Crystal record: Ta3NbN4O4 (C2)

Ta3NbN4O4 was derived from TaNO (I41md) by replacing 25% of the Ta by Nb in an ordered pattern.

Method
The geometry is from r2SCAN (VASP, 520 eV cutoff) under symmetry constraints. Single-point runs followed with the hybrid HSE06 (VASP). Values from PBEsol (VASP) follow a separate relaxation.

Computing times, on virtual CPUs of a shared Intel Xeon server
Method | k-points | One run
r2SCAN (VASP) | 5×5×5 | not given
PBEsol (VASP) | 5×5×5 | not given
OFR2 (VASP) | 5×5×5 | not given
PBE0 (VASP) | 3×3×3 | not given
HSE06 (VASP) | 3×3×3 | not given
RPA@r2SCAN (VASP) | n/a | not given
PBEsol+DMFT (w2dynamics) | 8×6×8 | 14 min on 8 CPUs
One run is the wall time to compute the 12-atom cell from scratch, at fixed geometry with those k-points, plus any analysis of its bands, orbitals and charges, which differs between methods. The RPA's time for a cell covers about twenty starts of its program, on the primitive cell and several k-meshes, which count as one run. DMFT's k-points and times are for primitive cells, which can have fewer atoms, and one run covers its bands and all the iterations of its loop.

A static permittivity above about 25 can be sensitive to the pseudopotential for Ta. Programs then differ by 10 to 40%, and two that agree can share an error.

Structure
The crystal is monoclinic, C2 (No. 5), with a = 5.537 Å, b = 10.297 Å, c = 5.537 Å, β = 90.2°. Its sites are N 2b (0, 0.6879, 1/2), 2a (0, 0.1882, 0), 4c (0.248, 0.9376, 0.250); O 2a (0, 0.7669, 0), 2b (0, 0.2711, 1/2), 4c (0.249, 0.5214, 0.250); Nb 2a (0, 0.0019, 0); Ta 2b (0, 0.4986, 1/2), 4c (0.248, 0.7487, 0.250).

Properties
Property | r2SCAN | HSE06 | PBEsol
Band gap (eV) | 1.75 | 2.42 | 1.31
Volume per atom (Å³) | 13.15 | n/a | 13.03
Mean static permittivity | n/a | n/a | 37.7
Bulk modulus (GPa) | 216 | n/a | 210
Harmonic-mean electron mass (m_e) | 0.409 | n/a | 0.357
Harmonic-mean hole mass (m_e) | 0.56 | n/a | 0.51

In r2SCAN the gap is indirect; the valence edge is mainly N p and O p; the conduction edge is mainly Ta d and Nb d. PBE0 typically makes a semiconductor's gap 0.5 eV too wide. The hybrid PBE0 in the program VASP disagrees on the band gap, giving 3.14 eV. Dynamical mean-field theory (PBEsol+DMFT in w2dynamics; U = 3.1 eV and J = 0.48 eV on Nb d; a static U of 6 eV on N p and 8 eV on O p) describes the paramagnet at 600 K. Such results depend on U and J, and a gap is typically 0.6 eV off. The paramagnet is an insulator, whose states are 3% Nb d just below the gap and 44% just above. It has a gap of about 2.1 eV and no large unscreened d moment.

Stability
At 0 K, PBEsol finds no imaginary vibration at the zone centre. The RPA's numerical error is about 5 meV per atom in a crystal with a clear gap and 15 in one without, or at times three times that, so it doesn't resolve smaller differences. Between two structures, the frozen 4f shell of Ta can add up to 5 meV per atom for each 1% by which their volumes differ. In RPA@r2SCAN (VASP), at the r2SCAN geometry, this crystal's energy of mixing from TaNO and NbNO in the I41md structure is 0.8 meV/atom.